Crystal record: As2SbTe2S (P-3m1)

This crystal was derived from Bi2SbTe2S (P-3m1; itself made from BiTe by substitution) by replacing Bi by As.

We optimised the atoms and lattice with plane-wave r2SCAN in VASP, keeping the symmetry. For comparison we relaxed it with PBE (Quantum ESPRESSO).

Computing times, on virtual CPUs of a shared server
Method | k-points | One run
r2SCAN (VASP) | 10×10×4 | not given
r2SCAN (GPAW) | 10×10×4 | 3.6 min on 8 CPUs
PBE (Quantum ESPRESSO) | 10×10×4 | not given
One run is the wall time to compute the 6-atom cell from scratch, at fixed geometry with those k-points, plus any analysis of its bands, orbitals and charges, which differs between methods.

The cell's proportions changed by 50% as it relaxed. A machine-learned potential finds that this structure, once disturbed, distorts and gains at least 83 meV per atom. The density of states is a broadened average over interpolated bands, and can be 20% or more from the value at the Fermi level itself. The formation energy's elemental references include the S8 molecule.

data_As2SbTe2S
_symmetry_space_group_name_H-M 'P-3m1'
_symmetry_Int_Tables_number 164
_cell_length_a 3.821
_cell_length_b 3.821
_cell_length_c 11.863
_cell_angle_alpha 90
_cell_angle_beta 90
_cell_angle_gamma 120
loop_
_atom_site_label
_atom_site_fract_x
_atom_site_fract_y
_atom_site_fract_z
S1 0 0 0
Sb1 0 0 0.5
Te1 0.3333 0.6667 0.284
As1 0.6667 0.3333 0.1375

At 0 K, local-orbital LDA in the program CP2K finds no imaginary vibration at the zone centre. In r2SCAN it is unstable against its elements.

Formation energy (eV/atom): r2SCAN gives 0.206, PBE gives 0.148
Volume per atom (Å³): r2SCAN gives 25.00, PBE gives 25.27
Density of states at E_F (states/eV per atom): r2SCAN gives 0.46, PBE gives 0.50

It has no band gap in r2SCAN, and the states at the Fermi level are mainly Sb p and As p. The machine-learned potential MACE-MPA-0 has no result, as it relaxes the crystal to another structure.